Relaxed structures: Pb6Sn2S7Se

In Pb6Sn2S7Se, one Sn atom in 4 was replaced by Cu or In. All runs used one cell of 32 atoms, in which the atoms and the lattice relaxed.

Pb6Sn2S7Se (Pmmm), relaxed in r2SCAN (VASP):
{"group": "Pmmm", "cell": {"a": 4.216, "b": 8.436, "c": 11.919}, "sites": [["Pb", "2m", 0, 0.2441, 0], ["Pb", "2n", 0, 0.2509, 0.5], ["Pb", "2s", 0.5, 0, 0.2511], ["S", "1b", 0.5, 0, 0], ["S", "1d", 0.5, 0, 0.5], ["S", "1h", 0.5, 0.5, 0.5], ["S", "4u", 0, 0.2557, 0.2508], ["Se", "1f", 0.5, 0.5, 0], ["Sn", "2t", 0.5, 0.5, 0.2536]]}

Pb6Sn2S7Se (Pmmm), relaxed in PBEsol (VASP):
{"group": "Pmmm", "cell": {"a": 4.167, "b": 8.323, "c": 11.77}, "sites": [["Pb", "2m", 0, 0.2436, 0], ["Pb", "2n", 0, 0.2506, 0.5], ["Pb", "2s", 0.5, 0, 0.2509], ["S", "1b", 0.5, 0, 0], ["S", "1d", 0.5, 0, 0.5], ["S", "1h", 0.5, 0.5, 0.5], ["S", "4u", 0, 0.2562, 0.2507], ["Se", "1f", 0.5, 0.5, 0], ["Sn", "2t", 0.5, 0.5, 0.2538]]}

Pb6Sn2S7Se (Pmmm), relaxed in N12 (VASP):
{"group": "Pmmm", "cell": {"a": 4.186, "b": 8.376, "c": 11.834}, "sites": [["Pb", "2m", 0, 0.2437, 0], ["Pb", "2n", 0, 0.2511, 0.5], ["Pb", "2s", 0.5, 0, 0.2515], ["S", "1b", 0.5, 0, 0], ["S", "1d", 0.5, 0, 0.5], ["S", "1h", 0.5, 0.5, 0.5], ["S", "4u", 0, 0.2557, 0.2509], ["Se", "1f", 0.5, 0.5, 0], ["Sn", "2t", 0.5, 0.5, 0.2535]]}

Cu substituting for Sn in Pb6Sn2S7Se (Pmmm), 1 in 4, spin-polarized, relaxed in r2SCAN (VASP) (doubtful: the cell's symmetry or starting geometry may have kept it from a lower structure):
32
Lattice="8.4059 0 0 0 -8.3691 0 -4.2029 0 -11.8056" pbc="T T T"
S -2.101 0 -11.802
Se -2.101 -4.185 -11.738
S -0.001 -6.208 -8.852
S 4.204 -6.208 -8.852
Sn -2.101 -4.185 -8.896
S -0.001 -2.162 -8.852
S 4.204 -2.162 -8.852
Pb -2.101 0 -8.864
Pb 2.101 0 -8.801
Sn 2.101 -4.185 -8.727
S 2.101 -4.185 -6.018
S 2.101 0 -5.9
S 6.304 0 -5.891
Pb -0.046 -6.256 -5.822
Pb 4.249 -6.256 -5.822
Pb -0.046 -2.113 -5.822
Pb 4.249 -2.113 -5.822
S 6.304 -4.185 -5.329
S 0.035 -6.222 -2.958
S 4.168 -6.222 -2.958
Sn 2.101 -4.185 -2.977
Cu 6.304 -4.185 -3.042
S 0.035 -2.147 -2.958
S 4.168 -2.147 -2.958
Pb 2.101 0 -2.961
Pb 6.304 0 -2.957
Se 6.304 -4.185 -0.612
Pb 4.248 -6.313 -0.058
Pb 8.361 -6.313 -0.058
Pb 4.248 -2.056 -0.058
Pb 8.361 -2.056 -0.058
S 6.304 0 -0.005

Cu substituting for Sn in Pb6Sn2S7Se (Pmmm), 1 in 4, spin-polarized, relaxed in PBEsol (VASP) (doubtful: the cell's symmetry or starting geometry may have kept it from a lower structure):
32
Lattice="8.2946 0 0 0 -8.2601 0 -4.1473 0 -11.6561" pbc="T T T"
Se -2.074 -4.13 -11.586
S 2.074 0 -11.648
S 0 -6.125 -8.735
S 4.147 -6.125 -8.735
Sn -2.074 -4.13 -8.727
Sn 2.074 -4.13 -8.661
S 0 -2.135 -8.735
S 4.147 -2.135 -8.735
Pb -2.074 0 -8.742
Pb 2.074 0 -8.702
S 2.074 -4.13 -5.928
Pb -0.036 -6.175 -5.76
Pb 4.183 -6.175 -5.76
Pb -0.036 -2.085 -5.76
Pb 4.183 -2.085 -5.76
S 2.074 0 -5.818
S 6.221 0 -5.821
S 6.221 -4.13 -5.306
Cu 6.221 -4.13 -3.03
S 0.008 -6.117 -2.916
S 4.139 -6.117 -2.916
Sn 2.074 -4.13 -2.944
S 0.008 -2.143 -2.916
S 4.139 -2.143 -2.916
Pb 2.074 0 -2.92
Pb 6.221 0 -2.917
Se 6.221 -4.13 -0.607
Pb 4.186 -6.23 -0.047
Pb 8.256 -6.23 -0.047
Pb 4.186 -2.03 -0.047
Pb 8.256 -2.03 -0.047
S 2.074 0 0.001

Cu substituting for Sn in Pb6Sn2S7Se (Pmmm), 1 in 4, spin-polarized, relaxed in N12 (VASP) (doubtful: the cell's symmetry or starting geometry may have kept it from a lower structure):
32
Lattice="8.3537 0 0 0 -8.3111 0 -4.1769 0 -11.7209" pbc="T T T"
Se -2.088 -4.156 -11.664
S -2.088 0 -11.707
S 2.088 0 -11.716
S -0.002 -6.164 -8.779
S 4.178 -6.164 -8.779
Sn -2.088 -4.156 -8.829
S -0.002 -2.147 -8.779
S 4.178 -2.147 -8.779
Pb -2.088 0 -8.794
Pb 2.088 0 -8.727
Sn 2.088 -4.156 -8.637
S 2.088 -4.156 -5.974
Pb -0.043 -6.216 -5.774
Pb 4.22 -6.216 -5.774
Pb -0.043 -2.095 -5.774
Pb 4.22 -2.095 -5.774
S 2.088 0 -5.85
S 6.265 0 -5.838
S 6.265 -4.156 -5.332
Cu 6.265 -4.156 -3.083
S 0.054 -6.202 -2.929
S 4.123 -6.202 -2.929
Sn 2.088 -4.156 -2.94
S 0.054 -2.109 -2.929
S 4.123 -2.109 -2.929
Pb 2.088 0 -2.929
Pb 6.265 0 -2.926
Se 6.265 -4.156 -0.689
Pb 4.226 -6.265 -0.063
Pb 8.304 -6.265 -0.063
Pb 4.226 -2.046 -0.063
Pb 8.304 -2.046 -0.063

In substituting for Sn in Pb6Sn2S7Se (Pmmm), 1 in 4, relaxed in r2SCAN (VASP):
32
Lattice="8.4148 0 0 0 -8.423 0 -4.2074 0 -11.9313" pbc="T T T"
Se 2.104 -4.211 -11.889
S -2.104 0 -11.89
S 2.104 0 -11.88
Se -2.104 -4.211 -11.768
S 0.004 -6.266 -8.956
S 4.203 -6.266 -8.956
Sn 2.104 -4.211 -9.024
S 0.004 -2.157 -8.956
S 4.203 -2.157 -8.956
Pb -2.104 0 -8.984
Pb 2.104 0 -8.97
Sn -2.104 -4.211 -8.95
Pb -0.007 -6.306 -5.978
Pb 4.215 -6.306 -5.978
Pb -0.007 -2.117 -5.978
Pb 4.215 -2.117 -5.978
S 2.104 0 -5.924
S 6.311 0 -5.927
S 2.104 -4.211 -5.798
S 6.311 -4.211 -5.776
Sn 2.104 -4.211 -3.096
In 6.311 -4.211 -3.066
S -0.027 -6.246 -2.999
S 4.235 -6.246 -2.999
S -0.027 -2.177 -2.999
S 4.235 -2.177 -2.999
Pb 2.104 0 -3.045
Pb 6.311 0 -3.039
Pb 0.004 -6.373 -0.036
Pb 4.203 -6.373 -0.036
Pb 0.004 -2.05 -0.036
Pb 4.203 -2.05 -0.036

In substituting for Sn in Pb6Sn2S7Se (Pmmm), 1 in 4, relaxed in PBEsol (VASP):
32
Lattice="8.3316 0 0 0 -8.3086 0 -4.1658 0 -11.7347" pbc="T T T"
Se -2.083 -4.154 -11.695
S 2.083 0 -11.725
S 0 -6.172 -8.795
S 4.166 -6.172 -8.795
Sn 2.083 -4.154 -8.786
S 0 -2.136 -8.795
S 4.166 -2.136 -8.795
Pb -2.083 0 -8.798
Pb 2.083 0 -8.79
Sn -2.083 -4.154 -8.75
Pb -0.002 -6.227 -5.865
Pb 4.168 -6.227 -5.865
S 2.083 -4.154 -5.883
Pb -0.002 -2.082 -5.865
Pb 4.168 -2.082 -5.865
S -2.083 0 -5.865
S 2.083 0 -5.855
S 6.249 -4.154 -5.759
Sn 2.083 -4.154 -2.986
In 6.249 -4.154 -2.988
Pb 6.249 0 -2.95
S -0.03 -6.146 -2.942
S 4.195 -6.146 -2.942
S -0.03 -2.162 -2.942
S 4.195 -2.162 -2.942
Pb 2.083 0 -2.949
Se 6.249 -4.154 -0.073
Pb -0.002 -6.287 -0.006
Pb 4.168 -6.287 -0.006
Pb -0.002 -2.022 -0.006
Pb 4.168 -2.022 -0.006
S 2.083 0 0

In substituting for Sn in Pb6Sn2S7Se (Pmmm), 1 in 4, relaxed in N12 (VASP):
32
Lattice="8.3585 0 0 0 -8.3675 0 -4.1792 0 -11.8474" pbc="T T T"
Se 2.09 -4.184 -11.799
S -2.09 0 -11.791
S 2.09 0 -11.783
Se -2.09 -4.184 -11.701
Sn 2.09 -4.184 -8.96
S 0.004 -6.224 -8.885
S 4.176 -6.224 -8.885
Sn -2.09 -4.184 -8.893
S 0.004 -2.143 -8.885
S 4.176 -2.143 -8.885
Pb -2.09 0 -8.92
Pb 2.09 0 -8.907
Pb -0.006 -6.266 -5.938
Pb 4.185 -6.266 -5.938
Pb -0.006 -2.101 -5.938
Pb 4.185 -2.101 -5.938
S 2.09 0 -5.874
S 6.269 0 -5.872
S 2.09 -4.184 -5.767
S 6.269 -4.184 -5.751
Sn 2.09 -4.184 -3.085
In 6.269 -4.184 -3.059
S -0.018 -6.213 -2.976
S 4.197 -6.213 -2.976
S -0.018 -2.155 -2.976
S 4.197 -2.155 -2.976
Pb 2.09 0 -3.026
Pb 6.269 0 -3.02
Pb 0.003 -6.332 -0.04
Pb 4.176 -6.332 -0.04
Pb 0.003 -2.036 -0.04
Pb 4.176 -2.036 -0.04
